Relaxed structures: Ru2FeSn

One point defect at a time was put into Ru2FeSn: Ru vacancy; Sn vacancy; Fe-on-Sn antisite. The perfect cell has 32 atoms. Its lattice was held, and the atoms relaxed.

Ru2FeSn (Fm-3m), spin-polarized, relaxed in PBEsol (GPAW):
{"group": "Fm-3m", "cell": {"a": 6.149}, "sites": [["Fe", "4a", 0, 0, 0], ["Ru", "8c", 0.25, 0.25, 0.25], ["Sn", "4b", 0, 0, 0.5]]}

A neutral Ru vacancy in Ru2FeSn (Fm-3m), 32-atom cell, spin-polarized, relaxed in PBEsol (GPAW):
{"group": "F-43m", "cell": {"a": 12.299}, "sites": [["Fe", "16e", 0.1243, 0.1243, 0.1243], ["Fe", "16e", 0.1269, 0.1269, 0.6269], ["Ru", "4b", 0, 0, 0.5], ["Ru", "4c", 0.25, 0.25, 0.25], ["Ru", "4d", 0.25, 0.25, 0.75], ["Ru", "24f", 0, 0, 0.2531], ["Ru", "24g", 0.0021, 0.25, 0.75], ["Sn", "16e", 0.1176, 0.1176, 0.8824], ["Sn", "16e", 0.1255, 0.1255, 0.3745]]}

A neutral Sn vacancy in Ru2FeSn (Fm-3m), 32-atom cell, spin-polarized, relaxed in PBEsol (GPAW):
{"group": "Fm-3m", "cell": {"a": 12.299}, "sites": [["Fe", "8c", 0.25, 0.25, 0.25], ["Fe", "24e", 0, 0, 0.2554], ["Ru", "32f", 0.1171, 0.1171, 0.3829], ["Ru", "32f", 0.1254, 0.1254, 0.1254], ["Sn", "4a", 0, 0, 0], ["Sn", "24d", 0, 0.25, 0.25]]}

A neutral Fe-on-Sn antisite in Ru2FeSn (Fm-3m), 32-atom cell, spin-polarized, relaxed in PBEsol (GPAW):
{"group": "Fm-3m", "cell": {"a": 12.299}, "sites": [["Fe", "4b", 0, 0, 0.5], ["Fe", "8c", 0.25, 0.25, 0.25], ["Fe", "24e", 0, 0, 0.2521], ["Ru", "32f", 0.1202, 0.1202, 0.3798], ["Ru", "32f", 0.1258, 0.1258, 0.1258], ["Sn", "4a", 0, 0, 0], ["Sn", "24d", 0, 0.25, 0.25]]}
